Relaxed structures: CdS

In CdS, one Cd atom in 16 was replaced by Be, Sr or Gd. All runs used one cell of 32 atoms, in which the atoms and the lattice relaxed.

Be substituting for Cd in CdS (F-43m), 1 in 16, relaxed in PBEsol (our DFT code):
{"group": "I-43m", "cell": {"a": 11.514}, "sites": [["Be", "2a", 0, 0, 0], ["Cd", "6b", 0, 0, 0.5], ["Cd", "24g", 0.0002, 0.2438, 0.7562], ["S", "8c", 0.1079, 0.1079, 0.8921], ["S", "24g", 0.1233, 0.3722, 0.6278]]}

Be substituting for Cd in CdS (F-43m), 1 in 16, relaxed in r2SCAN (VASP):
{"group": "I-43m", "cell": {"a": 11.636}, "sites": [["Be", "2a", 0, 0, 0], ["Cd", "6b", 0, 0, 0.5], ["Cd", "24g", 0.0003, 0.2438, 0.7562], ["S", "8c", 0.1077, 0.1077, 0.8923], ["S", "24g", 0.1234, 0.3722, 0.6278]]}

Sr substituting for Cd in CdS (F-43m), 1 in 16, relaxed in PBEsol (our DFT code):
{"group": "I-43m", "cell": {"a": 11.737}, "sites": [["Cd", "6b", 0, 0, 0.5], ["Cd", "24g", 0.0007, 0.2541, 0.7459], ["S", "8c", 0.1377, 0.1377, 0.8623], ["S", "24g", 0.1228, 0.1228, 0.3734], ["Sr", "2a", 0, 0, 0]]}

Sr substituting for Cd in CdS (F-43m), 1 in 16, relaxed in r2SCAN (VASP):
{"group": "I-43m", "cell": {"a": 11.865}, "sites": [["Cd", "6b", 0, 0, 0.5], ["Cd", "24g", 0.001, 0.2542, 0.7458], ["S", "8c", 0.1376, 0.1376, 0.8624], ["S", "24g", 0.1227, 0.1227, 0.3732], ["Sr", "2a", 0, 0, 0]]}

Gd substituting for Cd in CdS (F-43m), 1 in 16, spin-polarized, relaxed in PBEsol (our DFT code):
{"group": "I-43m", "cell": {"a": 11.732}, "sites": [["Cd", "6b", 0, 0, 0.5], ["Cd", "24g", 0.0012, 0.2534, 0.2534], ["Gd", "2a", 0, 0, 0], ["S", "8c", 0.1301, 0.1301, 0.8699], ["S", "24g", 0.124, 0.124, 0.3744]]}

Gd substituting for Cd in CdS (F-43m), 1 in 16, spin-polarized, relaxed in r2SCAN (VASP):
{"group": "I-43m", "cell": {"a": 11.866}, "sites": [["Cd", "6b", 0, 0, 0.5], ["Cd", "24g", 0.0013, 0.2537, 0.2537], ["Gd", "2a", 0, 0, 0], ["S", "8c", 0.1291, 0.1291, 0.8709], ["S", "24g", 0.124, 0.124, 0.3742]]}
